Relaxed structures: Mg6ZnGa

One point defect at a time was put into Mg6ZnGa: Mg vacancy (next to 1 Ga, 10 Mg and 1 Zn); Mg-on-Zn antisite. The perfect cell has 32 atoms. Its lattice was held, and the atoms relaxed.

Mg6ZnGa (C2/m), relaxed in r2SCAN:
{"group": "C2/m", "cell": {"a": 6.376, "b": 8.16, "c": 6.977, "beta": 116.94}, "sites": [["Ga", "2b", 0, 0.5, 0], ["Mg", "4i", 0.2489, 0, 0.4976], ["Mg", "8j", 0.1317, 0.25, 0.7649], ["Zn", "2a", 0, 0, 0]]}

Mg6ZnGa (C2/m), relaxed in PBEsol:
{"group": "C2/m", "cell": {"a": 6.339, "b": 8.207, "c": 6.951, "beta": 116.84}, "sites": [["Ga", "2b", 0, 0.5, 0], ["Mg", "4i", 0.2489, 0, 0.4975], ["Mg", "8j", 0.1313, 0.2499, 0.7644], ["Zn", "2a", 0, 0, 0]]}

A neutral Mg vacancy (next to 1 Ga, 10 Mg and 1 Zn) in Mg6ZnGa (C2/m), 32-atom cell, relaxed in r2SCAN:
31
Lattice="0 -8.1603 0 6.928 4.0802 5.6288 -5.7735 4.0802 6.758" pbc="T T T"
Ga 0.011 -4.08 0.102
Mg 1.674 -6.36 1.377
Mg 1.674 -1.8 1.377
Mg -1.387 -6.352 1.646
Mg -1.387 -1.808 1.646
Mg 3.357 -4.08 2.8
Mg 0.289 -4.08 3.101
Mg -2.783 -4.08 3.348
Mg 5.186 -2.082 4.341
Mg 5.186 2.082 4.341
Mg 1.97 -1.827 4.548
Mg 1.97 1.827 4.548
Mg -1.102 -1.818 4.817
Mg -1.102 1.818 4.817
Mg -4.306 -2.081 5.186
Mg -4.306 2.081 5.186
Ga 3.559 -4.08 5.848
Zn 3.925 0 5.97
Zn 0.568 -4.08 6.093
Ga -2.413 -4.08 6.373
Ga 0.595 0 6.353
Zn -2.764 0 6.57
Mg 2.323 -2.01 7.488
Mg 2.323 2.01 7.488
Mg -0.893 -2.012 7.772
Mg -0.893 2.012 7.772
Mg 3.883 4.08 9.04
Mg 0.866 0 9.292
Mg 0.866 4.08 9.293
Mg -2.148 4.08 9.581
Zn 1.136 0 12.222

A neutral Mg vacancy (next to 1 Ga, 10 Mg and 1 Zn) in Mg6ZnGa (C2/m), 32-atom cell, relaxed in PBEsol:
31
Lattice="0 -8.2074 0 6.8917 4.1037 5.6158 -5.7365 4.1037 6.7341" pbc="T T T"
Ga 0.01 -4.104 0.1
Mg 1.664 -6.394 1.378
Mg 1.664 -1.813 1.378
Mg -1.375 -6.385 1.643
Mg -1.375 -1.823 1.643
Mg 3.341 -4.104 2.791
Mg 0.289 -4.104 3.097
Mg -2.768 -4.104 3.336
Mg 5.157 -2.091 4.331
Mg 5.157 2.091 4.331
Mg 1.959 -1.842 4.531
Mg 1.959 1.842 4.531
Mg -1.092 -1.83 4.797
Mg -1.092 1.83 4.797
Mg -4.278 -2.09 5.168
Mg -4.278 2.09 5.168
Ga 3.544 -4.104 5.838
Zn 3.9 0 5.947
Zn 0.569 -4.104 6.08
Ga 0.596 0 6.331
Ga -2.396 -4.104 6.356
Zn -2.739 0 6.541
Mg 2.317 -2.02 7.468
Mg 2.317 2.02 7.468
Mg -0.885 -2.023 7.748
Mg -0.885 2.023 7.748
Mg 3.873 4.104 9.013
Mg 0.866 0 9.268
Mg 0.867 4.104 9.263
Mg -2.137 4.104 9.55
Zn 1.137 0 12.186

A neutral Mg-on-Zn antisite in Mg6ZnGa (C2/m), 32-atom cell, relaxed in r2SCAN:
{"group": "C2/m", "cell": {"a": 17.777, "b": 8.16, "c": 12.44, "beta": 134.17}, "sites": [["Ga", "2b", 0, 0.5, 0], ["Ga", "2c", 0, 0, 0.5], ["Ga", "4i", 0.2384, 0, 0.2384], ["Mg", "2a", 0, 0, 0], ["Mg", "4i", 0, 0.5, 0.2587], ["Mg", "4i", 0.0001, 0, 0.2502], ["Mg", "4i", 0.2435, 0, 0.0004], ["Mg", "4i", 0.2438, 0, 0.487], ["Mg", "8j", 0.1247, 0.2516, 0.5077], ["Mg", "8j", 0.1254, 0.2519, 0.7424], ["Mg", "8j", 0.128, 0.2698, 0.0078], ["Mg", "8j", 0.1286, 0.2695, 0.2486], ["Zn", "2d", 0, 0.5, 0.5], ["Zn", "4i", 0.2384, 0, 0.7384]]}

A neutral Mg-on-Zn antisite in Mg6ZnGa (C2/m), 32-atom cell, relaxed in PBEsol:
{"group": "C2/m", "cell": {"a": 17.692, "b": 8.207, "c": 12.404, "beta": 134.23}, "sites": [["Ga", "2b", 0, 0.5, 0], ["Ga", "2c", 0, 0, 0.5], ["Ga", "4i", 0.2402, 0, 0.2403], ["Mg", "2a", 0, 0, 0], ["Mg", "4i", 0, 0.5, 0.7416], ["Mg", "4i", 0.0001, 0, 0.2501], ["Mg", "4i", 0.2441, 0, 0.0007], ["Mg", "4i", 0.2444, 0, 0.4881], ["Mg", "8j", 0.1246, 0.2509, 0.5074], ["Mg", "8j", 0.1254, 0.2511, 0.7426], ["Mg", "8j", 0.1279, 0.2685, 0.0076], ["Mg", "8j", 0.1285, 0.2681, 0.2485], ["Zn", "2d", 0, 0.5, 0.5], ["Zn", "4i", 0.2394, 0, 0.7394]]}
